Monoclinic Pb8Cd2Te3SSe6 from first principles

This crystal was built from Pb4SnS2Se3 (R3m; itself made from Pb4SnS4Te by substitution) by replacing Sn by Cd, then replacing 75% of the S by Te in an ordered pattern.

We optimised the atoms and lattice with plane-wave PBEsol in VASP, keeping the symmetry. We then ran the hybrid HSE06 (VASP) on the result.

Computing times, on virtual CPUs of a shared Intel Xeon server
Method | k-points | One run
PBEsol (VASP) | 5×3×1 | 8.3 min on 1 CPU
r2SCAN (VASP) | 5×3×1 | 6.3 min on 2 CPUs
HSE06 (VASP) | 3×2×1 | 4 min on 16 CPUs
One run is the wall time to compute the 20-atom cell from scratch, at fixed geometry with those k-points, plus any analysis of its bands, orbitals and charges, which differs between methods.

Spin-orbit coupling is left out of the properties listed below, though the crystal holds Pb and Te. The formation energy's elemental references include the S8 molecule.

The crystal is monoclinic (Pm). Its primitive cell in fractional coordinates:
a, b, c = 4.308, 7.504, 17.736 Å; α, β, γ = 98.32°, 90°, 90°
Te 0 0.3019 0.9042
Te 0.5 0.8085 0.904
Te 0 0.0967 0.2824
S 0.5 0.5893 0.2908
Se 0 0.8992 0.6917
Se 0.5 0.3979 0.6908
Se 0.5 0.9938 0.4885
Se 0 0.4998 0.4934
Se 0 0.7015 0.1195
Se 0.5 0.2212 0.1146
Cd 0.5 0.8623 0.2081
Cd 0 0.422 0.2075
Pb 0 0.02 0.0227
Pb 0.5 0.5033 0.0169
Pb 0.5 0.0993 0.7929
Pb 0 0.6051 0.7953
Pb 0 0.1948 0.5935
Pb 0.5 0.6972 0.5945
Pb 0 0.7847 0.3919
Pb 0.5 0.3015 0.3967

Band gap (eV): PBEsol gives 0.45, HSE06 gives 0.93
Formation energy (eV/atom): PBEsol gives −0.457
Volume per atom (Å³): PBEsol gives 28.36
Harmonic-mean hole mass (m_e): PBEsol gives 0.22

In PBEsol the gap is direct in this ordered cell; the valence edge is mainly Se p and Pb s.

At 0 K, the machine-learned potential PET-OMat-S finds almost no stiffness against one strain. Its PBEsol energy of mixing from Pb4CdS2Se3 and Pb4CdTe2Se3 in the R3m structure is +6 meV/atom.